Computed properties of FeNiPBr (P3m1)

FeNiPBr was built from FeNiAsBr (P3m1; itself made from NiTe by substitution) by replacing As by P.

We optimised the atoms and lattice with plane-wave PBEsol in VASP, keeping the symmetry. For comparison we relaxed it with the machine-learned potential MACE-MPA-0.

Computing times, on virtual CPUs of a shared server
Method | k-points | One run
PBEsol (VASP) | 12×12×6 | 3.7 min on 2 CPUs
MACE-MPA-0 | n/a | under 1 s on 1 CPU
One run is the wall time to compute the 4-atom cell from scratch, at fixed geometry with those k-points, plus any analysis of its bands, orbitals and charges, which differs between methods.

A machine-learned potential finds that this structure, once disturbed, distorts and gains at least 123 meV per atom. The density of states is a broadened average over interpolated bands, and can be 20% or more from the value at the Fermi level itself. The formation energy's elemental references include the Br2 molecule and orthorhombic P. The Fermi velocity is from interpolated bands, which at times puts it 10 to 20% too low. The spins were started parallel, and another order may lie lower.

The crystal is trigonal (P3m1). Its primitive cell in POSCAR format:
FeNiPBr
1.0
3.2725 0 0
-1.6362 2.834 0
0 0 6.1494
Fe Ni P Br
1 1 1 1
Direct
0 0 0.0626
0 0 0.4517
0.3333 0.6667 0.2355
0.6667 0.3333 0.7502

At 0 K, MACE-MPA-0 finds it unstable against strain.

Property | PBEsol | MACE-MPA-0
Formation energy (eV/atom) | −0.216 | −0.192
Spin moment per atom (μB) | 0.06 | n/a
Volume per atom (Å³) | 14.26 | 15.68
Density of states at E_F (states/eV per atom) | 0.84 | n/a
Mean Fermi velocity (10⁵ m/s) | 1.6 | n/a

It has no band gap in PBEsol, and the states at the Fermi level are mainly Fe d and Ni d.